Relaxed structures: Ta3Ag2

The outermost plane of Ag on both faces of a (110) film of Ta3Ag2 was replaced by Cu, Cd or Au. The film has 15 atoms in its cell. They relaxed, at the in-plane lattice that an earlier step gave it.

A (110) film of Ta3Ag2, about 7 Å thick, relaxed in PBEsol:
15
Lattice="4.7266 0 0 -2.3633 7.6848 0 0 0 17.7265" pbc="T T F"
Ta 0 1.401 6.546
Ag 2.363 3.083 6.465
Ag 0 4.602 6.465
Ta 2.363 6.284 6.546
Ta 2.363 0 6.638
Ta 0 0 8.863
Ta 2.363 1.544 8.863
Ag 0 3.108 8.863
Ag 2.363 4.577 8.863
Ta 0 6.141 8.863
Ta 2.363 0 11.088
Ta 0 1.401 11.181
Ta 2.363 6.284 11.181
Ag 2.363 3.083 11.262
Ag 0 4.602 11.262

A (110) film of Ta3Ag2, about 7 Å thick, relaxed in r2SCAN:
15
Lattice="4.7266 0 0 -2.3633 7.6848 0 0 0 17.7265" pbc="T T F"
Ag 2.363 3.085 6.419
Ag 0 4.599 6.419
Ta 0 1.398 6.515
Ta 2.363 6.286 6.515
Ta 2.363 0 6.626
Ta 0 0 8.863
Ta 2.363 1.547 8.863
Ag 0 3.113 8.863
Ag 2.363 4.571 8.863
Ta 0 6.138 8.863
Ta 2.363 0 11.101
Ta 0 1.398 11.212
Ta 2.363 6.286 11.212
Ag 2.363 3.085 11.307
Ag 0 4.599 11.307

A (110) film of Ta3Ag2, about 7 Å thick, with Cu for the outermost Ag, relaxed in PBEsol:
15
Lattice="4.7266 0 0 -2.3633 7.6848 0 0 0 17.7977" pbc="T T F"
Ta 0 1.438 6.612
Ta 2.363 6.246 6.612
Ta 2.363 0 6.689
Cu 2.363 3.036 6.714
Cu 0 4.649 6.714
Ta 0 0 8.899
Ta 2.363 1.574 8.899
Ag 0 3.129 8.899
Ag 2.363 4.556 8.899
Ta 0 6.111 8.899
Ta 2.363 0 11.109
Cu 2.363 3.036 11.084
Cu 0 4.649 11.084
Ta 0 1.438 11.186
Ta 2.363 6.246 11.186

A (110) film of Ta3Ag2, about 7 Å thick, with Cu for the outermost Ag, relaxed in r2SCAN:
15
Lattice="4.7266 0 0 -2.3633 7.6848 0 0 0 17.7977" pbc="T T F"
Ta 0 1.443 6.58
Ta 2.363 6.241 6.58
Ta 2.363 0 6.672
Cu 2.363 3.037 6.692
Cu 0 4.648 6.692
Ta 0 0 8.899
Ta 2.363 1.574 8.899
Ag 0 3.13 8.899
Ag 2.363 4.555 8.899
Ta 0 6.111 8.899
Ta 2.363 0 11.126
Cu 2.363 3.037 11.106
Cu 0 4.648 11.106
Ta 0 1.443 11.218
Ta 2.363 6.241 11.218

A (110) film of Ta3Ag2, about 7 Å thick, with Cd for the outermost Ag, relaxed in PBEsol:
15
Lattice="4.7266 0 0 -2.3633 7.6848 0 0 0 17.7977" pbc="T T F"
Cd 2.363 3.092 6.211
Cd 0 4.593 6.211
Ta 0 1.394 6.572
Ta 2.363 6.291 6.572
Ta 2.363 0 6.68
Ta 0 0 8.899
Ta 2.363 1.546 8.899
Ag 0 3.129 8.899
Ag 2.363 4.556 8.899
Ta 0 6.138 8.899
Ta 2.363 0 11.118
Ta 0 1.394 11.226
Ta 2.363 6.291 11.226
Cd 2.363 3.092 11.587
Cd 0 4.593 11.587

A (110) film of Ta3Ag2, about 7 Å thick, with Cd for the outermost Ag, relaxed in r2SCAN:
15
Lattice="4.7266 0 0 -2.3633 7.6848 0 0 0 17.7977" pbc="T T F"
Cd 2.363 3.09 6.143
Cd 0 4.595 6.143
Ta 0 1.397 6.539
Ta 2.363 6.288 6.539
Ta 2.363 0 6.666
Ta 0 0 8.899
Ta 2.363 1.55 8.899
Ag 0 3.133 8.899
Ag 2.363 4.551 8.899
Ta 0 6.135 8.899
Ta 2.363 0 11.132
Ta 0 1.397 11.259
Ta 2.363 6.288 11.259
Cd 2.363 3.09 11.655
Cd 0 4.595 11.655

A (110) film of Ta3Ag2, about 7 Å thick, with Au for the outermost Ag, relaxed in PBEsol:
15
Lattice="4.7266 0 0 -2.3633 7.6848 0 0 0 17.7977" pbc="T T F"
Au 2.363 3.032 6.527
Au 0 4.653 6.527
Ta 0 1.458 6.569
Ta 2.363 6.227 6.569
Ta 2.363 0 6.663
Ta 0 0 8.899
Ta 2.363 1.551 8.899
Ag 0 3.1 8.899
Ag 2.363 4.585 8.899
Ta 0 6.134 8.899
Ta 2.363 0 11.134
Ta 0 1.458 11.228
Ta 2.363 6.227 11.228
Au 2.363 3.032 11.271
Au 0 4.653 11.271

A (110) film of Ta3Ag2, about 7 Å thick, with Au for the outermost Ag, relaxed in r2SCAN:
15
Lattice="4.7266 0 0 -2.3633 7.6848 0 0 0 17.7977" pbc="T T F"
Ta 0 1.454 6.534
Au 2.363 3.026 6.49
Au 0 4.659 6.49
Ta 2.363 6.231 6.534
Ta 2.363 0 6.651
Ta 0 0 8.899
Ta 2.363 1.551 8.899
Ag 0 3.101 8.899
Ag 2.363 4.583 8.899
Ta 0 6.134 8.899
Ta 2.363 0 11.147
Ta 0 1.454 11.264
Au 2.363 3.026 11.308
Au 0 4.659 11.308
Ta 2.363 6.231 11.264
